Relaxed structures: Ag2PbO2

In Ag2PbO2, a fraction x of the Pb atoms was replaced by Sr. Every composition used one cell of 10 atoms with 2 of these sites, and the atoms and the lattice relaxed.

Ag2PbO2 (C2/c), relaxed in PBEsol (our DFT code):
{"group": "C2/c", "cell": {"a": 8.596, "b": 8.685, "c": 6.024, "beta": 130.79}, "sites": [["Ag", "4a", 0, 0, 0], ["Ag", "4c", 0.25, 0.25, 0], ["O", "8f", 0.1923, 0.4454, 0.7581], ["Pb", "4e", 0, 0.3747, 0.25]]}

Ag2PbO2 (C2/c), relaxed in AM05 (VASP):
{"group": "C2/c", "cell": {"a": 8.625, "b": 8.793, "c": 6.054, "beta": 131.14}, "sites": [["Ag", "4a", 0, 0, 0], ["Ag", "4c", 0.25, 0.25, 0], ["O", "8f", 0.1934, 0.4434, 0.7602], ["Pb", "4e", 0, 0.3785, 0.25]]}

Ag2PbO2 (C2/c), relaxed in OFR2 (VASP):
{"group": "C2/c", "cell": {"a": 8.606, "b": 8.753, "c": 6.034, "beta": 130.88}, "sites": [["Ag", "4a", 0, 0, 0], ["Ag", "4c", 0.25, 0.25, 0], ["O", "8f", 0.1918, 0.4452, 0.7588], ["Pb", "4e", 0, 0.3765, 0.25]]}

Ag4SrPbO4 (C2), relaxed in PBEsol (our DFT code):
{"group": "C2", "cell": {"a": 8.685, "b": 8.51, "c": 6.217, "beta": 130.77}, "sites": [["Ag", "4c", 0.0106, 0.0022, 0.7522], ["Ag", "4c", 0.2391, 0.7531, 0.2449], ["O", "4c", 0.1859, 0.5618, 0.9989], ["O", "4c", 0.2121, 0.4351, 0.4995], ["Pb", "2a", 0, 0.379, 0], ["Sr", "2b", 0, 0.6166, 0.5]]}

Ag4SrPbO4 (C2), relaxed in AM05 (VASP):
{"group": "C2", "cell": {"a": 8.736, "b": 8.652, "c": 6.272, "beta": 131.31}, "sites": [["Ag", "4c", 0.0106, 0.0012, 0.751], ["Ag", "4c", 0.2396, 0.7527, 0.2471], ["O", "4c", 0.1876, 0.5647, 0.0031], ["O", "4c", 0.2129, 0.4332, 0.502], ["Pb", "2a", 0, 0.3842, 0], ["Sr", "2b", 0, 0.6121, 0.5]]}

Ag4SrPbO4 (C2), relaxed in r2SCAN (our DFT code):
{"group": "C2", "cell": {"a": 8.765, "b": 8.643, "c": 6.289, "beta": 131.0}, "sites": [["Ag", "4c", 0.0123, 0.0011, 0.7523], ["Ag", "4c", 0.2388, 0.7528, 0.2471], ["O", "4c", 0.1838, 0.5625, 0.9996], ["O", "4c", 0.2129, 0.4351, 0.5], ["Pb", "2a", 0, 0.3838, 0], ["Sr", "2b", 0, 0.613, 0.5]]}

Ag4SrPbO4 (C2), relaxed in OFR2 (VASP):
{"group": "C2", "cell": {"a": 8.697, "b": 8.512, "c": 6.238, "beta": 130.71}, "sites": [["Ag", "4c", 0.0113, 0.0015, 0.7516], ["Ag", "4c", 0.2389, 0.753, 0.246], ["O", "4c", 0.1851, 0.5617, 0.9985], ["O", "4c", 0.2123, 0.4352, 0.4978], ["Pb", "2a", 0, 0.3793, 0], ["Sr", "2b", 0, 0.6177, 0.5]]}

Ag2SrO2 (C2/c), unstable to distortion according to a learned potential, relaxed in AM05 (VASP):
{"group": "C2/c", "cell": {"a": 8.186, "b": 8.177, "c": 6.478, "beta": 127.72}, "sites": [["Ag", "4a", 0, 0, 0], ["Ag", "4c", 0.25, 0.25, 0], ["O", "8f", 0.2143, 0.4004, 0.7197], ["Sr", "4e", 0, 0.3889, 0.25]]}
